Computed properties of Na2AgI3 (Immm)

This crystal was modelled from Na2AgCl3 (Immm) by replacing Cl by I.

Structure relaxed by r2SCAN in our DFT code. Also run on that structure: the hybrid HSE06 (our DFT code) and the hybrid HISS+SOC (our DFT code). Relaxed separately: PBEsol (our DFT code).

Computing times, on virtual CPUs of a shared AMD EPYC server
Method | k-points | One run
r2SCAN (our DFT code) | 6×6×6 | 62 s on 1 CPU
PBEsol (our DFT code) | 6×6×6 | 38 s on 1 CPU
r2SCAN+D4 (VASP) | 6×6×6 | not given
rMGGAC (VASP) | 6×6×6 | not given
HSE06 (our DFT code) | 4×4×4 | 45 s on 2 CPUs
HISS+SOC (our DFT code) | 4×4×4 | 2.1 min on 6 CPUs
One run is the wall time to compute the 6-atom cell from scratch, at fixed geometry with those k-points, plus any analysis of its bands, orbitals and charges, which differs between methods.

The formation energy's elemental references include the I2 molecule. HISS is a doubly range-separated hybrid on PBE, with exact exchange only at middle range.

{"space_group": "Immm (No. 71)", "abc_angstrom": [4.479, 6.357, 13.43], "angles": [90, 90, 90], "sites": [["Na", "4i", 0, 0, 0.3327], ["I", "2d", 0, 0.5, 0], ["I", "4j", 0.5, 0, 0.158], ["Ag", "2a", 0, 0, 0]]}

Na has 6 I at 3.17 to 3.24 Å; Ag has 6 I at 3.08 to 3.18 Å.

Band gap (eV): r2SCAN gives 2.80, HSE06 gives 3.33, PBEsol gives 2.09, HISS+SOC gives 3.70
Formation energy (eV/atom): r2SCAN gives −1.185, PBEsol gives −1.031
Volume per atom (Å³): r2SCAN gives 31.86, PBEsol gives 30.52
Bulk modulus (GPa): PBEsol gives 23
Harmonic-mean electron mass (m_e): r2SCAN gives 0.285, PBEsol gives 0.236
Harmonic-mean hole mass (m_e): r2SCAN gives 1.27
Mean electronic permittivity: r2SCAN gives 3.98, PBEsol gives 4.61
Shear modulus (GPa): PBEsol gives 10
Debye temperature from elasticity (K): PBEsol gives 152
Highest TO phonon at Γ (cm⁻¹): r2SCAN gives 140, PBEsol gives 147

In r2SCAN the gap is indirect; the valence edge is mainly I p and Ag d; the conduction edge is mainly Ag s and I s.

At 0 K, r2SCAN finds a vibration that is very soft or unstable.